Be2ZnHgS4 (P-42m)

Be2ZnHgS4 was built from Cd3HgS4 (P-43m) by replacing 33.3% of the Cd by Zn in an ordered pattern, then replacing Cd by Be.

Method
Our DFT code relaxed the cell in HSE06, with our DFT code's soft PAW datasets, plane waves to 420 eV, Gaussian smearing of 0.02 eV. A copy was also relaxed with r2SCAN (our DFT code) and PBEsol+U (VASP; U = 7.5 eV on Zn d).

Computing times, on virtual CPUs of a shared AMD EPYC server
Method | k-points | One run
HSE06 (our DFT code) | 5×5×5 | 46 s on 2 CPUs
r2SCAN (our DFT code) | 5×5×5 | 35 s on 1 CPU
PBEsol+U (VASP) | 5×5×5 | not given
rSCAN (GPAW) | 5×5×5 | not given
r2SCANh (VASP) | 3×3×3 | not given
One run is the wall time to compute the 8-atom cell from scratch, at fixed geometry with those k-points, plus any analysis of its bands, orbitals and charges, which differs between methods. Semilocal runs correct the energies, forces and stresses of r2SCANh (VASP) for a coarse k-mesh, and a single run's time leaves them out.

Spin-orbit coupling is left out of the properties listed below, though the crystal holds Hg. The formation energy's elemental references include the S8 molecule.

Structure
data_Be2ZnHgS4
_symmetry_space_group_name_H-M 'P-42m'
_symmetry_Int_Tables_number 111
_cell_length_a 5.193
_cell_length_b 5.193
_cell_length_c 5.403
_cell_angle_alpha 90
_cell_angle_beta 90
_cell_angle_gamma 90
loop_
_atom_site_label
_atom_site_fract_x
_atom_site_fract_y
_atom_site_fract_z
S1 0.2615 0.2615 0.7078
Zn1 0.5 0.5 0
Be1 0 0.5 0.5
Hg1 0 0 0

Be has 4 S at 2.15 Å; Zn has 4 S at 2.36 Å; Hg has 4 S at 2.49 Å.

Properties
Property | Method and value
Band gap (eV) | HSE06 gives 2.97, r2SCAN gives 2.30, PBEsol+U gives 1.99
Formation energy (eV/atom) | HSE06 gives −0.823, r2SCAN gives −0.849
Volume per atom (Å³) | HSE06 gives 18.21, r2SCAN gives 18.22, PBEsol+U gives 17.68
Harmonic-mean electron mass (m_e) | r2SCAN gives 0.224, PBEsol+U gives 0.203
Harmonic-mean hole mass (m_e) | r2SCAN gives 0.44, PBEsol+U gives 0.43

In HSE06 the gap is direct.

Stability
At 0 K, HSE06 finds no imaginary vibration at the zone centre.